Relaxed structures: Ga2PAs

In Ga2PAs, every P atom was replaced by N or Sb. Each began in the structure of Ga2PAs, and the atoms and the lattice relaxed within its symmetry.

Ga2PAs (R3m), relaxed in PBEsol (Quantum ESPRESSO):
{"group": "R3m", "cell": {"a": 3.917, "c": 19.494}, "sites": [["As", "3a", 0, 0, 0.9415], ["Ga", "3a", 0, 0, 0.4358], ["Ga", "3a", 0, 0, 0.5617], ["P", "3a", 0, 0, 0.0611]]}

Ga2NAs (R3m), relaxed in PBEsol (Quantum ESPRESSO):
{"group": "R3m", "cell": {"a": 3.586, "c": 18.345}, "sites": [["As", "3a", 0, 0, 0.0458], ["Ga", "3a", 0, 0, 0.44], ["Ga", "3a", 0, 0, 0.5737], ["N", "3a", 0, 0, 0.9405]]}

Ga2SbAs (R3m), relaxed in PBEsol (Quantum ESPRESSO):
{"group": "R3m", "cell": {"a": 4.175, "c": 20.592}, "sites": [["As", "3a", 0, 0, 0.9337], ["Ga", "3a", 0, 0, 0.4425], ["Ga", "3a", 0, 0, 0.5618], ["Sb", "3a", 0, 0, 0.0619]]}
